Relaxed structures: Li2SiS3

In Li2SiS3, every S atom was replaced by O, Se or Te. Each began in the structure of Li2SiS3, and the atoms and the lattice relaxed within its symmetry.

Li2SiO3 (Cc), relaxed in PBEsol:
{"group": "Cc", "cell": {"a": 5.205, "b": 9.396, "c": 4.989, "beta": 104.99}, "sites": [["Li", "4a", 0.0042, 0.0878, 0.0005], ["Li", "4a", 0.4876, 0.259, 0.0037], ["O", "4a", 0.0905, 0.4439, 0.3251], ["O", "4a", 0.1095, 0.2738, 0.8959], ["O", "4a", 0.1577, 0.0819, 0.3942], ["Si", "4a", 0.4763, 0.0846, 0.4783]]}

Li2SiTe3 (Cc), relaxed in PBEsol:
{"group": "Cc", "cell": {"a": 7.243, "b": 13.572, "c": 7.13, "beta": 101.18}, "sites": [["Li", "4a", 0.0166, 0.0983, 0.0273], ["Li", "4a", 0.4834, 0.2417, 0.9824], ["Si", "4a", 0.4736, 0.0806, 0.4751], ["Te", "4a", 0.1089, 0.2684, 0.861], ["Te", "4a", 0.1163, 0.4298, 0.3356], ["Te", "4a", 0.1269, 0.0802, 0.4163]]}

Li2SiSe3 (Cc), held on the lattice of Li2SiS3, relaxed in r2SCAN:
{"group": "Cc", "cell": {"a": 6.485, "b": 11.893, "c": 6.231, "beta": 103.64}, "sites": [["Li", "4a", 0.0055, 0.0948, 0.0112], ["Li", "4a", 0.4864, 0.2452, 0.9837], ["Se", "4a", 0.1134, 0.2651, 0.8695], ["Se", "4a", 0.1178, 0.427, 0.3515], ["Se", "4a", 0.1283, 0.0805, 0.404], ["Si", "4a", 0.4744, 0.0837, 0.4777]]}

Li2SiSe3 (Cc), held on the lattice of Li2SiS3, relaxed in PBEsol:
{"group": "Cc", "cell": {"a": 6.423, "b": 11.874, "c": 6.179, "beta": 103.12}, "sites": [["Li", "4a", 0.0118, 0.0995, 0.0284], ["Li", "4a", 0.479, 0.2431, 0.9659], ["Se", "4a", 0.104, 0.2641, 0.8545], ["Se", "4a", 0.1269, 0.0778, 0.4209], ["Se", "4a", 0.1279, 0.4276, 0.3507], ["Si", "4a", 0.4762, 0.083, 0.4772]]}
